Relaxed structures: Mg3Y3RhPd2

One point defect at a time was put into Mg3Y3RhPd2: Pd vacancy; Mg interstitial; B interstitial. The perfect cell has 27 atoms. Its lattice was held, and the atoms relaxed.

Mg3Y3RhPd2 (P31m), relaxed in r2SCAN:
{"group": "P31m", "cell": {"a": 7.387, "c": 4.069}, "sites": [["Mg", "3c", 0, 0.7593, 0.4997], ["Pd", "2b", "1/3", "2/3", 0.5005], ["Rh", "1a", 0, 0, 0.9989], ["Y", "3c", 0, 0.4063, 0.0003]]}

Mg3Y3RhPd2 (P31m), relaxed in PBEsol:
{"group": "P31m", "cell": {"a": 7.315, "c": 4.037}, "sites": [["Mg", "3c", 0, 0.7571, 0.4997], ["Pd", "2b", "1/3", "2/3", 0.5004], ["Rh", "1a", 0, 0, 0.999], ["Y", "3c", 0, 0.4057, 0.0003]]}

Mg3Y3RhPd2 (P31m), relaxed in r2SCAN+rVV10:
{"group": "P31m", "cell": {"a": 7.359, "c": 4.056}, "sites": [["Mg", "3c", 0, 0.2409, 0.5002], ["Pd", "2b", "1/3", "2/3", 0.4996], ["Rh", "1a", 0, 0, 0.001], ["Y", "3c", 0, 0.5933, 0.9997]]}

A neutral Pd vacancy in Mg3Y3RhPd2 (P31m), 27-atom cell, relaxed in r2SCAN:
{"group": "R3", "cell": {"a": 12.795, "c": 12.207}, "sites": [["Mg", "9b", 0.0779, 0.4926, 0.8313], ["Mg", "9b", 0.0795, 0.2525, 0.8339], ["Mg", "9b", 0.0798, 0.2535, 0.5013], ["Pd", "3a", 0, 0, 0.1655], ["Pd", "3a", 0, 0, 0.834], ["Pd", "9b", 0.0004, 0.6703, 0.5003], ["Rh", "9b", 0.0004, 0.3379, 0], ["Y", "9b", 0.194, 0.7284, 0.3378], ["Y", "9b", 0.1958, 0.7283, 0.9948], ["Y", "9b", 0.1964, 0.7291, 0.6674]]}

A neutral Pd vacancy in Mg3Y3RhPd2 (P31m), 27-atom cell, relaxed in PBEsol:
{"group": "R3", "cell": {"a": 12.67, "c": 12.112}, "sites": [["Mg", "9b", 0.0789, 0.4942, 0.831], ["Mg", "9b", 0.0795, 0.2508, 0.5018], ["Mg", "9b", 0.0802, 0.2521, 0.8339], ["Pd", "3a", 0, 0, 0.1651], ["Pd", "3a", 0, 0, 0.8339], ["Pd", "9b", 0.0002, 0.6701, 0.5003], ["Rh", "9b", 0.0009, 0.3382, 0], ["Y", "9b", 0.1939, 0.7294, 0.3386], ["Y", "9b", 0.1957, 0.7286, 0.9945], ["Y", "9b", 0.1966, 0.7296, 0.667]]}

A neutral Pd vacancy in Mg3Y3RhPd2 (P31m), 27-atom cell, relaxed in r2SCAN+rVV10:
{"group": "R3", "cell": {"a": 12.747, "c": 12.168}, "sites": [["Mg", "9b", 0.078, 0.4928, 0.4979], ["Mg", "9b", 0.0796, 0.2525, 0.5008], ["Mg", "9b", 0.0797, 0.2531, 0.1679], ["Pd", "3a", 0, 0, 0.5011], ["Pd", "3a", 0, 0, 0.8317], ["Pd", "9b", 0.0003, 0.6701, 0.1669], ["Rh", "9b", 0.0002, 0.3379, 0.6667], ["Y", "9b", 0.1942, 0.7281, 0.0043], ["Y", "9b", 0.1959, 0.7279, 0.6617], ["Y", "9b", 0.1962, 0.729, 0.334]]}

A neutral Mg interstitial in Mg3Y3RhPd2 (P31m), 27-atom cell, relaxed in r2SCAN:
28
Lattice="-7.3874 0 -4.069 3.6937 6.3976 -4.069 3.6937 -6.3976 -4.069" pbc="T T T"
Mg -0.825 -1.47 -10.402
Mg 1.743 -0.1 -10.224
Mg -0.923 1.439 -10.224
Y -2.467 -4.313 -8.358
Y 4.293 0.032 -8.207
Y 1.449 2.469 -8.207
Y -2.084 3.714 -8.207
Y 1.786 -2.567 -8.105
Rh 0.089 0.114 -8.11
Y -3.081 0.243 -8.105
Mg -1.158 -2.046 -7.863
Pd -0.168 -4.104 -6.253
Pd -3.434 -2.218 -6.253
Mg -5.461 -0.215 -6.154
Pd 3.696 2.143 -6.18
Pd 0.043 4.252 -6.18
Mg 1.799 -0.018 -6.034
Mg -0.88 1.529 -6.034
Pd 3.876 -2.097 -5.95
Pd -3.719 2.288 -5.95
Mg -0.795 -1.417 -5.449
Y 1.697 -2.672 -4.043
Y -3.127 0.113 -4.043
Y 1.523 2.598 -4.033
Rh 0.173 0.259 -3.893
Mg -0.905 -1.608 -2.22
Mg -1.114 1.54 -2.085
Rh -0.067 -0.156 -0.237

A neutral Mg interstitial in Mg3Y3RhPd2 (P31m), 27-atom cell, relaxed in PBEsol:
28
Lattice="-7.315 0 -4.0373 3.6575 6.335 -4.0373 3.6575 -6.335 -4.0373" pbc="T T T"
Mg -0.819 -1.458 -10.326
Mg 1.736 -0.087 -10.153
Mg -0.909 1.439 -10.153
Y -2.453 -4.289 -8.315
Y 4.257 0.028 -8.148
Y 1.437 2.448 -8.138
Y -2.069 3.681 -8.148
Y 1.762 -2.51 -8.036
Rh 0.082 0.102 -8.034
Y -3.02 0.251 -8.036
Mg -1.164 -2.057 -7.822
Pd -0.18 -4.078 -6.209
Pd -3.407 -2.215 -6.209
Mg 2.534 -4.772 -6.106
Mg -5.364 -0.212 -6.105
Pd 3.67 2.111 -6.128
Pd 0.028 4.214 -6.128
Mg 1.804 -0.005 -5.968
Mg -0.871 1.54 -5.968
Pd 3.822 -2.075 -5.894
Pd -3.673 2.253 -5.894
Mg -0.786 -1.401 -5.434
Y 1.663 -2.631 -4.003
Y -3.075 0.104 -4.003
Y 1.512 2.578 -3.991
Rh 0.166 0.246 -3.836
Mg -0.912 -1.621 -2.209
Rh -0.073 -0.167 -0.261

A neutral Mg interstitial in Mg3Y3RhPd2 (P31m), 27-atom cell, relaxed in r2SCAN+rVV10:
28
Lattice="-7.3592 0 -4.0559 3.6796 6.3733 -4.0559 3.6796 -6.3733 -4.0559" pbc="T T T"
Mg -0.821 -1.462 -10.369
Mg 1.737 -0.1 -10.194
Mg -0.92 1.434 -10.194
Y -2.459 -4.301 -8.334
Y 4.274 0.03 -8.181
Y 1.446 2.463 -8.182
Y -2.076 3.697 -8.181
Y 1.778 -2.554 -8.074
Rh 0.089 0.113 -8.079
Y -3.066 0.243 -8.074
Mg -1.157 -2.044 -7.847
Pd -0.173 -4.089 -6.235
Pd -3.419 -2.214 -6.235
Pd 3.682 2.134 -6.159
Pd 0.042 4.235 -6.159
Mg 2.564 -4.833 -6.133
Mg -5.433 -0.217 -6.133
Mg 1.797 -0.015 -6.01
Mg -0.876 1.528 -6.01
Pd 3.863 -2.087 -5.925
Pd -3.703 2.282 -5.925
Mg -0.789 -1.408 -5.444
Y 1.685 -2.661 -4.029
Y -3.111 0.108 -4.029
Y 1.521 2.594 -4.017
Rh 0.172 0.257 -3.874
Mg -0.904 -1.607 -2.217
Rh -0.07 -0.162 -0.246

A neutral B interstitial in Mg3Y3RhPd2 (P31m), 27-atom cell, relaxed in r2SCAN:
28
Lattice="-7.3874 0 -4.069 3.6937 6.3976 -4.069 3.6937 -6.3976 -4.069" pbc="T T T"
Mg -0.903 -1.605 -10.403
Mg 1.761 -0.012 -10.261
Mg -0.855 1.499 -10.261
Y -2.115 -3.704 -8.167
B -0.852 -1.517 -8.161
Y 4.312 -0.019 -8.182
Rh 0.124 0.174 -8.156
Y -2.137 3.704 -8.182
Y 1.481 -2.667 -8.148
Y -3.015 -0.071 -8.148
Y 1.529 2.607 -8.117
Pd 3.624 -2.144 -6.169
Pd -3.633 2.046 -6.169
Pd 0.026 -4.304 -6.058
Pd -3.705 -2.15 -6.058
Mg -5.559 -0.011 -6.055
Mg 1.758 -0.038 -6.061
Mg -0.876 1.483 -6.061
Pd 3.704 2.067 -6.092
Pd -0.027 4.221 -6.092
Mg 2.786 4.785 -6.051
Mg -0.884 -1.572 -5.916
Y 1.483 2.527 -4.062
Y 1.513 -2.613 -4.013
Y -2.984 -0.016 -4.013
Rh -0.006 -0.051 -3.946
Mg -0.888 1.558 -1.986
Rh -0.004 -0.048 -0.082

A neutral B interstitial in Mg3Y3RhPd2 (P31m), 27-atom cell, relaxed in PBEsol:
28
Lattice="-7.315 0 -4.0373 3.6575 6.335 -4.0373 3.6575 -6.335 -4.0373" pbc="T T T"
Mg -0.9 -1.599 -10.325
Mg 1.759 -0.017 -10.174
Mg -0.859 1.494 -10.174
Y -2.104 -3.685 -8.102
Y 1.463 -2.637 -8.084
B -0.859 -1.529 -8.094
Y -2.98 -0.072 -8.084
Y 4.279 -0.015 -8.117
Rh 0.12 0.168 -8.087
Y 1.511 2.576 -8.053
Y -2.118 3.678 -8.117
Pd 3.6 -2.123 -6.12
Pd -3.604 2.037 -6.12
Mg 2.767 -4.777 -6.013
Pd 0.021 -4.259 -6.011
Pd -3.664 -2.132 -6.011
Mg -5.486 -0.012 -6.014
Mg 1.758 -0.041 -6.014
Mg -0.879 1.482 -6.014
Pd 3.67 2.049 -6.046
Pd -0.025 4.182 -6.046
Mg 2.752 4.727 -6.01
Mg -0.881 -1.567 -5.861
Y 1.5 -2.585 -3.983
Y -2.954 -0.013 -3.984
Y 1.466 2.499 -4.034
Rh 0.001 -0.039 -3.918
Rh 0.001 -0.039 -0.083

A neutral B interstitial in Mg3Y3RhPd2 (P31m), 27-atom cell, relaxed in r2SCAN+rVV10:
28
Lattice="-7.3592 0 -4.0559 3.6796 6.3733 -4.0559 3.6796 -6.3733 -4.0559" pbc="T T T"
Mg -0.9 -1.6 -10.372
Mg 1.756 -0.014 -10.228
Mg -0.855 1.493 -10.228
Y 4.292 -0.018 -8.155
Y -2.127 3.688 -8.155
Y -2.111 -3.697 -8.141
Y 1.479 -2.658 -8.122
B -0.85 -1.514 -8.135
Y -3.007 -0.068 -8.122
Rh 0.126 0.178 -8.129
Y 1.524 2.599 -8.091
Pd 3.613 -2.135 -6.147
Pd -3.62 2.041 -6.147
Pd 3.69 2.059 -6.072
Pd -0.027 4.204 -6.072
Pd 0.024 -4.285 -6.041
Pd -3.688 -2.142 -6.041
Mg -5.534 -0.012 -6.037
Mg 1.752 -0.039 -6.04
Mg -0.875 1.478 -6.04
Mg 2.775 4.765 -6.031
Mg -0.881 -1.566 -5.895
Y 1.51 -2.607 -4
Y -2.977 -0.016 -4
Y 1.478 2.519 -4.05
Rh -0.005 -0.049 -3.932
Mg -0.888 1.554 -1.982
Rh -0.002 -0.044 -0.085
